Relaxed structures: PbS

In PbS, every Pb atom was replaced by Mg or Zn. Each began in the structure of PbS, and the atoms and the lattice relaxed within its symmetry.

PbS (Cmcm), unstable to distortion according to a learned potential, relaxed in rVV10 (our DFT code):
{"group": "Cmcm", "cell": {"a": 4.186, "b": 11.891, "c": 4.337}, "sites": [["Pb", "4c", 0, 0.1284, 0.75], ["S", "4c", 0, 0.3589, 0.75]]}

PbS (Cmcm), unstable to distortion according to a learned potential, relaxed in LDA (SIESTA):
{"group": "Cmcm", "cell": {"a": 4.05, "b": 11.323, "c": 4.259}, "sites": [["Pb", "4c", 0, 0.124, 0.75], ["S", "4c", 0, 0.3642, 0.75]]}

MgS (Cmcm), unstable to distortion according to a learned potential, relaxed in r2SCAN+rVV10 (our DFT code):
{"group": "Cmcm", "cell": {"a": 3.551, "b": 12.535, "c": 3.591}, "sites": [["Mg", "4c", 0, 0.1588, 0.75], ["S", "4c", 0, 0.3627, 0.75]]}

MgS (Cmcm), unstable to distortion according to a learned potential, relaxed in rVV10 (our DFT code):
{"group": "Cmcm", "cell": {"a": 3.581, "b": 12.587, "c": 3.623}, "sites": [["Mg", "4c", 0, 0.1581, 0.75], ["S", "4c", 0, 0.3631, 0.75]]}

MgS (Cmcm), unstable to distortion according to a learned potential, relaxed in LDA (SIESTA):
{"group": "Cmcm", "cell": {"a": 3.531, "b": 11.93, "c": 3.596}, "sites": [["Mg", "4c", 0, 0.1558, 0.75], ["S", "4c", 0, 0.3682, 0.75]]}

ZnS (Cmcm), unstable to distortion according to a learned potential, relaxed in r2SCAN+rVV10 (our DFT code):
{"group": "Cmcm", "cell": {"a": 3.461, "b": 12.194, "c": 3.481}, "sites": [["S", "4c", 0, 0.3646, 0.75], ["Zn", "4c", 0, 0.1663, 0.75]]}

ZnS (Cmcm), unstable to distortion according to a learned potential, relaxed in rVV10 (our DFT code):
{"group": "Cmcm", "cell": {"a": 3.534, "b": 12.237, "c": 3.556}, "sites": [["S", "4c", 0, 0.3654, 0.75], ["Zn", "4c", 0, 0.1646, 0.75]]}

ZnS (Cmcm), unstable to distortion according to a learned potential, relaxed in LDA (SIESTA):
{"group": "Cmcm", "cell": {"a": 3.416, "b": 11.455, "c": 3.446}, "sites": [["S", "4c", 0, 0.3688, 0.75], ["Zn", "4c", 0, 0.161, 0.75]]}
